Ru4IrRh3Co2 (C2)

This crystal was modelled from Ru2Rh2Co (Immm; itself made from Rh by substitution) by replacing 25% of the Rh by Ir in an ordered pattern.

How was it computed?
PBEsol: plane-wave DFT (Quantum ESPRESSO), gave the structure
PET-OMat-S: machine-learned potential, relaxed for itself

Computing times, on virtual CPUs of a shared Intel Xeon server
Method | k-points | One run
PBEsol (Quantum ESPRESSO) | 7×7×7 | 14 min on 16 CPUs
PET-OMat-S | n/a | under 1 s on 1 CPU
One run is the wall time to compute the 10-atom cell from scratch, at fixed geometry with those k-points, plus any analysis of its bands, orbitals and charges, which differs between methods.

The density of states is a broadened average over interpolated bands, and can be 20% or more from the value at the Fermi level itself. The spins were started parallel, and another order may lie lower.

Where are the atoms?
Monoclinic, C2 (No. 5), with a = 4.550 Å, b = 13.142 Å, c = 4.551 Å, β = 109.0°
Co 2a (0, 0.0008, 0), 2b (0, 0.5007, 1/2)
Ru 2a (0, 0.5949, 0), 2b (0, 0.0943, 1/2), 2b (0, 0.9045, 1/2), 2a (0, 0.4043, 0)
Ir 2a (0, 0.8062, 0)
Rh 2b (0, 0.3052, 1/2), 2b (0, 0.6947, 1/2), 2a (0, 0.1945, 0)

What is known of its stability?
At 0 K, PET-OMat-S finds no imaginary vibration in a supercell of 80 atoms. In PBEsol it is unstable against its elements.

What does the calculation predict?
Property | PBEsol | PET-OMat-S
Formation energy (eV/atom) | 0.065 | 0.067
Spin moment per atom (μB) | 0.16 | n/a
Volume per atom (Å³) | 12.87 | 13.34
Bulk modulus (GPa) | n/a | 253
Density of states within 0.4 eV of E_F (states/eV per atom) | 1.14 | n/a

It has no band gap in PBEsol, and the states at the Fermi level are mainly Ru d, Co d and Rh d.